Relaxed structures: KNbO3

In KNbO3, every K atom was replaced by Na or Cs. Each began in the structure of KNbO3, and the atoms and the lattice relaxed within its symmetry.

KNbO3 (Amm2), relaxed in PBE (VASP):
{"group": "Amm2", "cell": {"a": 3.983, "b": 5.789, "c": 5.824}, "sites": [["K", "2a", 0, 0, 0.1185], ["Nb", "2b", 0.5, 0, 0.6343], ["O", "2a", 0, 0, 0.5928], ["O", "4e", 0.5, 0.2442, 0.8449]]}

NaNbO3 (Amm2), unstable to distortion according to a learned potential, relaxed in PBE (VASP):
{"group": "Amm2", "cell": {"a": 3.934, "b": 5.655, "c": 5.729}, "sites": [["Na", "2a", 0, 0, 0.149], ["Nb", "2b", 0.5, 0, 0.6267], ["O", "2a", 0, 0, 0.5817], ["O", "4e", 0.5, 0.2482, 0.339]]}

CsNbO3 (Amm2), unstable to distortion according to a learned potential, relaxed in PBEsol (ABINIT) (doubtful: it relaxed to a cell whose proportions differ from the given one's by over 8%):
{"group": "Amm2", "cell": {"a": 3.716, "b": 6.71, "c": 6.85}, "sites": [["Cs", "2a", 0, 0, 0.1365], ["Nb", "2b", 0.5, 0, 0.6663], ["O", "2a", 0, 0, 0.5703], ["O", "4e", 0.5, 0.207, 0.8311]]}
